Relaxed structures: Si2N2O

Biaxial strain was applied to Si2N2O in the (001) plane. Positive strain is tensile. The atoms and the rest of the lattice relaxed, so that the only stress is the imposed one.

Si2N2O (Cmc21), -1% biaxial strain in the (001) plane, relaxed in LDA (Quantum ESPRESSO):
{"group": "Cmc2_1", "cell": {"a": 8.776, "b": 5.429, "c": 4.845}, "sites": [["N", "8b", 0.2148, 0.1249, 0.8829], ["O", "4a", 0, 0.2228, 0.2854], ["Si", "8b", 0.1762, 0.1527, 0.2281]]}

Si2N2O (Cmc21), -2% biaxial strain in the (001) plane, relaxed in LDA (Quantum ESPRESSO):
{"group": "Cmc2_1", "cell": {"a": 8.687, "b": 5.375, "c": 4.851}, "sites": [["N", "8b", 0.2107, 0.126, 0.8816], ["O", "4a", 0, 0.2355, 0.2892], ["Si", "8b", 0.1756, 0.1548, 0.2274]]}

Si2N2O (Cmc21), -3% biaxial strain in the (001) plane, relaxed in LDA (Quantum ESPRESSO):
{"group": "Cmc2_1", "cell": {"a": 8.599, "b": 5.32, "c": 4.857}, "sites": [["N", "8b", 0.2067, 0.1271, 0.1195], ["O", "4a", 0, 0.2485, 0.7074], ["Si", "8b", 0.1748, 0.1571, 0.7732]]}

Si2N2O (Cmc21), -3% biaxial strain in the (001) plane, other dimensions held, relaxed in LDA (Quantum ESPRESSO):
{"group": "Cmc2_1", "cell": {"a": 8.599, "b": 5.32, "c": 4.835}, "sites": [["N", "8b", 0.206, 0.1274, 0.1205], ["O", "4a", 0, 0.2497, 0.7055], ["Si", "8b", 0.1745, 0.1575, 0.7731]]}
